Relaxed structures: HfV3O8

In HfV3O8, every V atom was replaced by Nb or Ta. Each began in the structure of HfV3O8, and the atoms and the lattice relaxed within its symmetry.

HfTa3O8 (Pmmm), held on the lattice of HfV3O8, relaxed in PBEsol:
{"group": "Pmmm", "cell": {"a": 2.944, "b": 6.507, "c": 6.526}, "sites": [["Hf", "1d", 0.5, 0, 0.5], ["O", "2m", 0, 0.2937, 0], ["O", "2n", 0, 0.2049, 0.5], ["O", "2s", 0.5, 0, 0.1998], ["O", "2t", 0.5, 0.5, 0.2943], ["Ta", "1a", 0, 0, 0], ["Ta", "1f", 0.5, 0.5, 0], ["Ta", "1g", 0, 0.5, 0.5]]}
